Tetragonal AgH2N from first principles

This crystal was modelled from LiH2N (I-4) by relaxing it anew from a structure of space group P42/ncm, then replacing Li by Ag.

We optimised the atoms and lattice with plane-wave PBE+D3(BJ) in VASP, keeping the symmetry. We then ran the hybrid HSEsol (VASP) on the result. For comparison we relaxed it with the machine-learned potential MACE-MPA-0+D3(BJ).

Computing times, on virtual CPUs of a shared server
Method | k-points | One run
PBE+D3(BJ) (VASP) | 6×6×3 | not given
r2SCAN (Quantum ESPRESSO) | 6×6×3 | 3.5 min on 6 CPUs
HSEsol (VASP) | 4×4×2 | not given
MACE-MPA-0+D3(BJ) | n/a | under 1 s on 1 CPU
One run is the wall time to compute the 16-atom cell from scratch, at fixed geometry with those k-points, plus any analysis of its bands, orbitals and charges, which differs between methods.

A machine-learned potential finds that this structure, once disturbed, distorts and gains at least 233 meV per atom.

The crystal is tetragonal (P42/ncm). Its primitive cell in extended XYZ format, in Å:
16
Lattice="4.0013 0 0 0 4.0013 0 0 0 8.9948" pbc="T T T"
H 1.424 3.425 4.37
H 1.424 0.577 8.867
H 2.577 3.425 8.867
H 2.577 0.577 4.37
H 0.577 2.577 0.127
H 0.577 1.424 4.625
H 3.425 2.577 4.625
H 3.425 1.424 0.127
Ag 0 0 6.746
Ag 0 0 2.249
Ag 2.001 2.001 6.746
Ag 2.001 2.001 2.249
N 0 2.001 0.761
N 0 2.001 5.258
N 2.001 0 3.737
N 2.001 0 8.234

Method | Band gap (eV) | Formation energy (eV/atom) | Volume per atom (Å³) | Highest TO phonon at Γ (cm⁻¹)
PBE+D3(BJ) | 0.00 | 0.203 | 9.00 | 3257
HSEsol | 0.64 | n/a | n/a | n/a
MACE-MPA-0+D3(BJ) | n/a | 0.083 | 9.55 | 3283

It has no band gap in PBE+D3(BJ).

At 0 K, PBE+D3(BJ) finds it unstable, with imaginary vibration at the zone centre (down to 187i cm⁻¹). In PBE+D3(BJ) it is unstable against its elements.